Relaxed structures: Hf2AuCuSi4

Biaxial strain was applied to Hf2AuCuSi4 in the (110) plane. Positive strain is tensile. The atoms and the rest of the lattice relaxed, so that the only stress is the imposed one.

Hf2AuCuSi4 (P-4m2), -0.8% biaxial strain in the (110) plane, relaxed in PBEsol (VASP):
{"group": "C222", "cell": {"a": 5.207, "b": 5.273, "c": 8.961}, "sites": [["Au", "2b", 0, 0.5, 0], ["Cu", "2a", 0, 0, 0], ["Hf", "4k", 0.25, 0.25, 0.2712], ["Si", "2c", 0, 0.5, 0.5], ["Si", "2d", 0, 0, 0.5], ["Si", "4k", 0.25, 0.25, 0.8066]]}

Hf2AuCuSi4 (P-4m2), +0.8% biaxial strain in the (110) plane, relaxed in PBEsol (VASP):
{"group": "C222", "cell": {"a": 5.226, "b": 5.291, "c": 9.106}, "sites": [["Au", "2b", 0, 0.5, 0], ["Cu", "2a", 0, 0, 0], ["Hf", "4k", 0.25, 0.25, 0.7279], ["Si", "2c", 0, 0.5, 0.5], ["Si", "2d", 0, 0, 0.5], ["Si", "4k", 0.25, 0.25, 0.1912]]}

Hf2AuCuSi4 (P-4m2), +1.6% biaxial strain in the (110) plane, relaxed in PBEsol (VASP):
{"group": "C222", "cell": {"a": 5.206, "b": 5.333, "c": 9.178}, "sites": [["Au", "2b", 0, 0.5, 0], ["Cu", "2a", 0, 0, 0], ["Hf", "4k", 0.25, 0.25, 0.7275], ["Si", "2c", 0, 0.5, 0.5], ["Si", "2d", 0, 0, 0.5], ["Si", "4k", 0.25, 0.25, 0.1901]]}

Hf2AuCuSi4 (P-4m2), +1.6% biaxial strain in the (110) plane, other dimensions held, relaxed in PBEsol (VASP):
{"group": "C222", "cell": {"a": 5.249, "b": 5.333, "c": 9.178}, "sites": [["Au", "2b", 0, 0.5, 0], ["Cu", "2a", 0, 0, 0], ["Hf", "4k", 0.25, 0.25, 0.7277], ["Si", "2c", 0, 0.5, 0.5], ["Si", "2d", 0, 0, 0.5], ["Si", "4k", 0.25, 0.25, 0.1898]]}
